Orthorhombic La5NiTe2 from first principles

The starting structure is a calculated one from the Alexandria database (agm006002058).

The geometry is from r2SCAN (our DFT code, 500 eV cutoff) under symmetry constraints. Single-point runs followed with the hybrid HSE06 (our DFT code) and the hybrid HISS (our DFT code). Values from PBEsol (our DFT code) follow a separate relaxation.

Computing times, on virtual CPUs of a shared AMD EPYC server
Method | k-points | One run
r2SCAN (our DFT code) | 4×3×7 | 2.7 min on 2 CPUs
r2SCAN (VASP) | 4×3×7 | not given
PBEsol (our DFT code) | 4×3×7 | 85 s on 2 CPUs
r2SCAN (our DFT code, second run) | 4×3×7 | 89 s on 2 CPUs
HSE06 (our DFT code) | 4×3×7 | 2.2 min on 12 CPUs
HISS (our DFT code) | 4×3×7 | 4 min on 12 CPUs
PBEsol+DMFT (w2dynamics) | 8×4×4 | not given
One run is the wall time to compute the 16-atom cell from scratch, at fixed geometry with those k-points, plus any analysis of its bands, orbitals and charges, which differs between methods. DMFT's k-points and times are for primitive cells, which can have fewer atoms, and one run covers its bands and all the iterations of its loop.

The properties listed below are for a state with no moment on Ni. HSE06 tends to make a metal's bands too wide and its moments too large, so a GGA is often nearer to measurement. HISS tends to make a metal's bands too wide and its moments too large, so a GGA is often nearer to measurement. HISS is a doubly range-separated hybrid on PBE, with exact exchange only at middle range. The density of states is a broadened average over interpolated bands, and can be 20% or more from the value at the Fermi level itself.

Formation energy (eV/atom): r2SCAN gives −0.980, PBEsol gives −0.868
Volume per atom (Å³): r2SCAN gives 30.92, PBEsol gives 29.08
Bulk modulus (GPa): PBEsol gives 52
Density of states within 0.4 eV of E_F (states/eV per atom): r2SCAN gives 1.10, HSE06 gives 0.93, PBEsol gives 1.19, HISS gives 0.90
Shear modulus (GPa): PBEsol gives 22
Debye temperature from elasticity (K): PBEsol gives 189
Highest phonon at Γ (cm⁻¹): PBEsol gives 142

It has no band gap in r2SCAN, and the states at the Fermi level are mainly La d. It has none in HSE06 or HISS either. The machine-learned potential SevenNet-0 has no result, as it relaxes the parent to another structure. Dynamical mean-field theory (PBEsol+DMFT in w2dynamics; U = 8.5 eV and J = 0.93 eV on Ni d; a static U of 2 eV on Te p; no 4f states) describes the paramagnet at 600 K. Such results depend on U and J, and some true Mott insulators stay metals. The paramagnet is a Fermi liquid. It has a mass enhancement of 1.1 and no large unscreened d moment.

At 0 K, PBEsol finds no imaginary vibration at the zone centre.

The crystal is orthorhombic, Pbam (No. 55), with a = 8.306 Å, b = 12.852 Å, c = 4.634 Å. Its sites are Ni 2c (0, 1/2, 0); Te 4h (0.411, 0.3226, 1/2); La 2a (0, 0, 0), 4g (0.122, 0.3062, 0), 4h (0.303, 0.0575, 1/2).